Relaxed structures: Zr2In

In Zr2In, a fraction x of the Zr atoms was replaced by Hf. Every composition used one cell of 6 atoms with 4 of these sites, and the atoms and the lattice relaxed.

Zr2In (P63/mmc), relaxed in BEEF-vdW (VASP):
{"group": "P6_3/mmc", "cell": {"a": 5.087, "c": 6.073}, "sites": [["In", "2d", "1/3", "2/3", 0.75], ["Zr", "2a", 0, 0, 0], ["Zr", "2c", "1/3", "2/3", 0.25]]}

Zr2In (P63/mmc), relaxed in LDA (GPAW):
{"group": "P6_3/mmc", "cell": {"a": 4.955, "c": 5.887}, "sites": [["In", "2d", "1/3", "2/3", 0.75], ["Zr", "2a", 0, 0, 0], ["Zr", "2c", "1/3", "2/3", 0.25]]}

HfZr3In2 (P-3m1), relaxed in HSE06 (our DFT code):
{"group": "P-3m1", "cell": {"a": 5.038, "c": 6.047}, "sites": [["Hf", "1a", 0, 0, 0], ["In", "2d", "1/3", "2/3", 0.7497], ["Zr", "1b", 0, 0, 0.5], ["Zr", "2d", "1/3", "2/3", 0.2487]]}

HfZrIn (P63/mmc), relaxed in PBEsol (our DFT code):
{"group": "P6_3/mmc", "cell": {"a": 4.978, "c": 5.952}, "sites": [["Hf", "2c", "1/3", "2/3", 0.25], ["In", "2d", "1/3", "2/3", 0.75], ["Zr", "2a", 0, 0, 0]]}

HfZrIn (P63/mmc), relaxed in BEEF-vdW (VASP):
{"group": "P6_3/mmc", "cell": {"a": 5.05, "c": 6.058}, "sites": [["Hf", "2c", "1/3", "2/3", 0.25], ["In", "2d", "1/3", "2/3", 0.75], ["Zr", "2a", 0, 0, 0]]}

HfZrIn (P63/mmc), relaxed in LDA (GPAW):
{"group": "P6_3/mmc", "cell": {"a": 4.924, "c": 5.871}, "sites": [["Hf", "2c", "1/3", "2/3", 0.25], ["In", "2d", "1/3", "2/3", 0.75], ["Zr", "2a", 0, 0, 0]]}

HfZrIn (P63/mmc), relaxed in HSE06 (our DFT code):
{"group": "P6_3/mmc", "cell": {"a": 5.023, "c": 6.044}, "sites": [["Hf", "2c", "1/3", "2/3", 0.25], ["In", "2d", "1/3", "2/3", 0.75], ["Zr", "2a", 0, 0, 0]]}

Hf3ZrIn2 (P-3m1), relaxed in PBEsol (our DFT code):
{"group": "P-3m1", "cell": {"a": 4.965, "c": 5.943}, "sites": [["Hf", "1b", 0, 0, 0.5], ["Hf", "2d", "1/3", "2/3", 0.2535], ["In", "2d", "1/3", "2/3", 0.7518], ["Zr", "1a", 0, 0, 0]]}

Hf3ZrIn2 (P-3m1), relaxed in HSE06 (our DFT code):
{"group": "P-3m1", "cell": {"a": 5.011, "c": 6.043}, "sites": [["Hf", "1b", 0, 0, 0.5], ["Hf", "2d", "1/3", "2/3", 0.2514], ["In", "2d", "1/3", "2/3", 0.7503], ["Zr", "1a", 0, 0, 0]]}

Hf2In (P63/mmc), relaxed in PBEsol (our DFT code):
{"group": "P6_3/mmc", "cell": {"a": 4.953, "c": 5.927}, "sites": [["Hf", "2a", 0, 0, 0], ["Hf", "2c", "1/3", "2/3", 0.25], ["In", "2d", "1/3", "2/3", 0.75]]}

Hf2In (P63/mmc), relaxed in BEEF-vdW (VASP):
{"group": "P6_3/mmc", "cell": {"a": 5.023, "c": 6.026}, "sites": [["Hf", "2a", 0, 0, 0], ["Hf", "2c", "1/3", "2/3", 0.25], ["In", "2d", "1/3", "2/3", 0.75]]}

Hf2In (P63/mmc), relaxed in LDA (GPAW):
{"group": "P6_3/mmc", "cell": {"a": 4.899, "c": 5.851}, "sites": [["Hf", "2a", 0, 0, 0], ["Hf", "2c", "1/3", "2/3", 0.25], ["In", "2d", "1/3", "2/3", 0.75]]}

Hf2In (P63/mmc), relaxed in HSE06 (our DFT code):
{"group": "P6_3/mmc", "cell": {"a": 5.002, "c": 6.028}, "sites": [["Hf", "2a", 0, 0, 0], ["Hf", "2c", "1/3", "2/3", 0.25], ["In", "2d", "1/3", "2/3", 0.75]]}
